Relaxed structures: CaCuO2

One point defect at a time was put into CaCuO2: Ca vacancy; Cu vacancy (10-fold site); Cu vacancy (4-fold site). The perfect cell has 32 atoms. Its lattice was held, and the atoms relaxed.

CaCuO2 (Cmmm), relaxed in r2SCAN+D4:
{"group": "Cmmm", "cell": {"a": 6.684, "b": 9.205, "c": 3.093}, "sites": [["Ca", "4e", 0.25, 0.25, 0], ["Cu", "2c", 0, 0.5, 0.5], ["Cu", "2d", 0, 0, 0.5], ["O", "4g", 0.1809, 0, 0], ["O", "4j", 0, 0.2978, 0.5]]}

A neutral Ca vacancy in CaCuO2 (Cmmm), 32-atom cell, relaxed in r2SCAN:
{"group": "C2/m", "cell": {"a": 11.415, "b": 12.404, "c": 6.711, "beta": 126.01}, "sites": [["Ca", "2b", 0, 0.5, 0], ["Ca", "2c", 0, 0, 0.5], ["Ca", "2d", 0, 0.5, 0.5], ["Ca", "4g", 0, 0.2277, 0], ["Ca", "4h", 0, 0.2536, 0.5], ["Cu", "8j", 0.2471, 0.3786, 0.4879], ["Cu", "8j", 0.2497, 0.3761, 0.0014], ["O", "4i", 0.2446, 0.5, 0.8233], ["O", "4i", 0.2486, 0.5, 0.1793], ["O", "8j", 0.0479, 0.375, 0.2936], ["O", "8j", 0.0587, 0.1294, 0.3297], ["O", "8j", 0.249, 0.2484, 0.1752]]}

A neutral Ca vacancy in CaCuO2 (Cmmm), 32-atom cell, relaxed in PBEsol:
{"group": "C2/m", "cell": {"a": 11.353, "b": 12.382, "c": 6.663, "beta": 125.94}, "sites": [["Ca", "2b", 0, 0.5, 0], ["Ca", "2c", 0, 0, 0.5], ["Ca", "2d", 0, 0.5, 0.5], ["Ca", "4g", 0, 0.2283, 0], ["Ca", "4h", 0, 0.2534, 0.5], ["Cu", "8j", 0.247, 0.3788, 0.4893], ["Cu", "8j", 0.2495, 0.376, 0.0007], ["O", "4i", 0.245, 0.5, 0.823], ["O", "4i", 0.2486, 0.5, 0.1774], ["O", "8j", 0.0479, 0.3748, 0.2938], ["O", "8j", 0.0587, 0.1293, 0.3293], ["O", "8j", 0.2489, 0.2485, 0.1745]]}

A neutral Ca vacancy in CaCuO2 (Cmmm), 32-atom cell, relaxed in r2SCAN+D4:
{"group": "C2/m", "cell": {"a": 11.376, "b": 12.372, "c": 6.684, "beta": 125.98}, "sites": [["Ca", "2a", 0, 0, 0], ["Ca", "2b", 0, 0.5, 0], ["Ca", "2c", 0, 0, 0.5], ["Ca", "4g", 0, 0.2472, 0], ["Ca", "4h", 0, 0.2703, 0.5], ["Cu", "8j", 0.2483, 0.1183, 0.4996], ["Cu", "8j", 0.2491, 0.3762, 0.9974], ["O", "4i", 0.2465, 0, 0.1766], ["O", "4i", 0.2488, 0, 0.8236], ["O", "8j", 0.0483, 0.1246, 0.3013], ["O", "8j", 0.0573, 0.3712, 0.2886], ["O", "8j", 0.2491, 0.2511, 0.8222]]}

A neutral Cu vacancy (10-fold site) in CaCuO2 (Cmmm), 32-atom cell, relaxed in r2SCAN:
{"group": "Immm", "cell": {"a": 6.711, "b": 9.234, "c": 12.404}, "sites": [["Ca", "16o", 0.2454, 0.2456, 0.375], ["Cu", "2a", 0, 0, 0], ["Cu", "2c", 0, 0, 0.5], ["Cu", "2d", 0, 0.5, 0], ["Cu", "4i", 0, 0, 0.224], ["Cu", "4j", 0, 0.5, 0.2264], ["O", "4g", 0, 0.3012, 0], ["O", "4h", 0, 0.2009, 0.5], ["O", "8l", 0, 0.2987, 0.248], ["O", "8m", 0.1834, 0, 0.1091], ["O", "8m", 0.2124, 0, 0.3209]]}

A neutral Cu vacancy (10-fold site) in CaCuO2 (Cmmm), 32-atom cell, relaxed in PBEsol:
{"group": "Immm", "cell": {"a": 6.663, "b": 9.192, "c": 12.382}, "sites": [["Ca", "16o", 0.2458, 0.2457, 0.3751], ["Cu", "2a", 0, 0, 0], ["Cu", "2c", 0, 0, 0.5], ["Cu", "2d", 0, 0.5, 0], ["Cu", "4i", 0, 0, 0.2245], ["Cu", "4j", 0, 0.5, 0.2256], ["O", "4g", 0, 0.3011, 0], ["O", "4h", 0, 0.201, 0.5], ["O", "8l", 0, 0.2981, 0.2481], ["O", "8m", 0.1849, 0, 0.1094], ["O", "8m", 0.2133, 0, 0.3215]]}

A neutral Cu vacancy (10-fold site) in CaCuO2 (Cmmm), 32-atom cell, relaxed in r2SCAN+D4:
{"group": "Immm", "cell": {"a": 6.684, "b": 9.205, "c": 12.372}, "sites": [["Ca", "16o", 0.2453, 0.2461, 0.1249], ["Cu", "2a", 0, 0, 0], ["Cu", "2b", 0, 0.5, 0.5], ["Cu", "2c", 0, 0, 0.5], ["Cu", "4i", 0, 0, 0.2756], ["Cu", "4j", 0, 0.5, 0.2738], ["O", "4g", 0, 0.2014, 0], ["O", "4h", 0, 0.3007, 0.5], ["O", "8l", 0, 0.2983, 0.252], ["O", "8m", 0.1842, 0, 0.3908], ["O", "8m", 0.2125, 0, 0.1783]]}

A neutral Cu vacancy (4-fold site) in CaCuO2 (Cmmm), 32-atom cell, relaxed in r2SCAN:
{"group": "Immm", "cell": {"a": 6.711, "b": 9.234, "c": 12.404}, "sites": [["Ca", "16o", 0.244, 0.2433, 0.1251], ["Cu", "2b", 0, 0.5, 0.5], ["Cu", "2c", 0, 0, 0.5], ["Cu", "2d", 0, 0.5, 0], ["Cu", "4i", 0, 0, 0.2768], ["Cu", "4j", 0, 0.5, 0.2739], ["O", "4g", 0, 0.2948, 0], ["O", "4h", 0, 0.3018, 0.5], ["O", "8l", 0, 0.2974, 0.2537], ["O", "8m", 0.1854, 0, 0.3915], ["O", "8m", 0.2152, 0, 0.1808]]}

A neutral Cu vacancy (4-fold site) in CaCuO2 (Cmmm), 32-atom cell, relaxed in PBEsol:
{"group": "Immm", "cell": {"a": 6.663, "b": 9.192, "c": 12.382}, "sites": [["Ca", "16o", 0.2446, 0.2441, 0.1251], ["Cu", "2b", 0, 0.5, 0.5], ["Cu", "2c", 0, 0, 0.5], ["Cu", "2d", 0, 0.5, 0], ["Cu", "4i", 0, 0, 0.2757], ["Cu", "4j", 0, 0.5, 0.2746], ["O", "4g", 0, 0.2948, 0], ["O", "4h", 0, 0.3016, 0.5], ["O", "8l", 0, 0.2965, 0.2537], ["O", "8m", 0.1868, 0, 0.3909], ["O", "8m", 0.2164, 0, 0.1799]]}

A neutral Cu vacancy (4-fold site) in CaCuO2 (Cmmm), 32-atom cell, relaxed in r2SCAN+D4:
{"group": "Immm", "cell": {"a": 6.684, "b": 9.205, "c": 12.372}, "sites": [["Ca", "16o", 0.2439, 0.2433, 0.375], ["Cu", "2a", 0, 0, 0], ["Cu", "2b", 0, 0.5, 0.5], ["Cu", "2d", 0, 0.5, 0], ["Cu", "4i", 0, 0, 0.2235], ["Cu", "4j", 0, 0.5, 0.226], ["O", "4g", 0, 0.3013, 0], ["O", "4h", 0, 0.2944, 0.5], ["O", "8l", 0, 0.297, 0.2464], ["O", "8m", 0.1861, 0, 0.1086], ["O", "8m", 0.2152, 0, 0.3198]]}
